Triclinic Na3CoB3O7 from first principles

The starting structure is that of Li3CuB3O7 (P-1), with Cu replaced by Co, and Li replaced by Na.

VASP relaxed the atoms and the lattice in PBE+U, with PBE PAW potentials (B, O, Na_pv, Co), a 520 eV cutoff, Gaussian smearing of 0.05 eV, U = 3.32 eV on Co d and 6×3×2 k-points along the computed cell's own vectors. r2SCAN was run once at that geometry, with no U, from the same starting spins. The spins are collinear and spin–orbit coupling is left out, so no moment has an orbital part. An atom's moment is the part within a sphere round it, so the atoms' moments needn't add up to the cell's. In a test, such moments on V to Ni lay typically 0.2 to 0.4 μB from measured ordered moments. In a test, a search of spin orders like the one below ended with antiparallel spins for three in four known antiferromagnets, and with parallel ones for seven in eight ferromagnets.

Computing times, on virtual CPUs of a shared Intel Xeon server
Method | k-points | Work | Runs | Total CPU time
PBE+U (VASP) | 6×3×2 | 1 cell of 28 atoms, relaxed | 7 | 8.3 h
r2SCAN (VASP) | 6×3×2 | 1 cell of 28 atoms, fixed geometry | 1 | 1.8 h
A total includes any relaxation, mostly from another method's geometry, and further runs for band edges, spin states, other properties or references, whose cells and meshes can differ.

The PBE+U formation energy is against the pure elements, each relaxed by the same method but with no U on Co. It includes the fitted corrections of Wang et al. (2021) that the Materials Project uses: −0.687 eV for each O and −1.638 eV for each Co. In a test on known compounds, such values lay typically 0.05 eV per atom from measured enthalpies, and over 0.18 in one case of ten. It doesn't show whether the crystal is stable against other compounds.

Property | Method and value
Net spin moment of the 28-atom cell | PBE+U gives 6.00 μB, r2SCAN gives 6.00 μB
Formation energy | PBE+U gives −2.387 eV/atom
Volume | PBE+U gives 12.44 Å³ per atom

In PBE+U the state given has parallel spins, and a gap at the computed k-points. Its spins started with sizes of 4 μB on Co. The crystal was first relaxed from a start with parallel spins, and one other pattern of signs was then tried at that geometry. The first state is the one given. The other had antiparallel spins that cancel, and lay 1 meV per atom of Co above it. So small a difference leaves the true order open. The relaxation kept the symmetry of the atoms and their starting spins. Any distortions of under 0.02 Å were then averaged out.

The crystal is triclinic (P-1). Its 28-atom cell in extended XYZ format, in Å:
28
Lattice="3.6371 -0.0177 -0.1807 0.512 9.3144 0.1372 -0.4378 1.2221 10.322" pbc="T T T"
B 2.649 7.1 3.288
B 1.062 3.419 6.991
B 2.547 0.332 2.671
B 1.164 10.187 7.608
B 3.596 2.407 1.564
B 0.116 8.111 8.714
O 2.81 7.12 4.661
O 0.902 3.399 5.617
O 2.489 0.834 3.97
O 1.222 9.684 6.309
O 0.469 2.961 2.893
O 3.243 7.558 7.385
O 2.443 5.995 2.553
O 1.268 4.524 7.726
O 2.725 8.338 2.527
O 0.986 2.181 7.752
O 2.945 1.093 1.591
O 0.767 9.426 8.688
O 3.65 2.979 0.34
O 0.061 7.54 9.939
Na 1.216 6.353 6.299
Na 2.496 4.166 3.98
Na 2.364 7.388 0.454
Na 1.348 3.131 9.824
Na 0.604 5.042 1.556
Na 3.108 5.477 8.723
Co 3.021 8.738 5.715
Co 0.691 1.781 4.563

Spin moments in μB, in the same order of atoms:
PBE+U: 0.00 0.00 0.01 0.01 0.00 0.00 0.07 0.07 0.08 0.08 0.03 0.03 0.01 0.01 0.00 0.00 0.00 0.00 0.00 0.00 0.00 0.00 0.00 0.00 0.00 0.00 2.70 2.70
r2SCAN: 0.00 0.00 0.00 0.00 0.00 0.00 0.08 0.08 0.09 0.09 0.05 0.05 0.01 0.01 0.00 0.00 0.00 0.00 0.00 0.00 0.00 0.00 0.00 0.00 0.00 0.00 2.67 2.67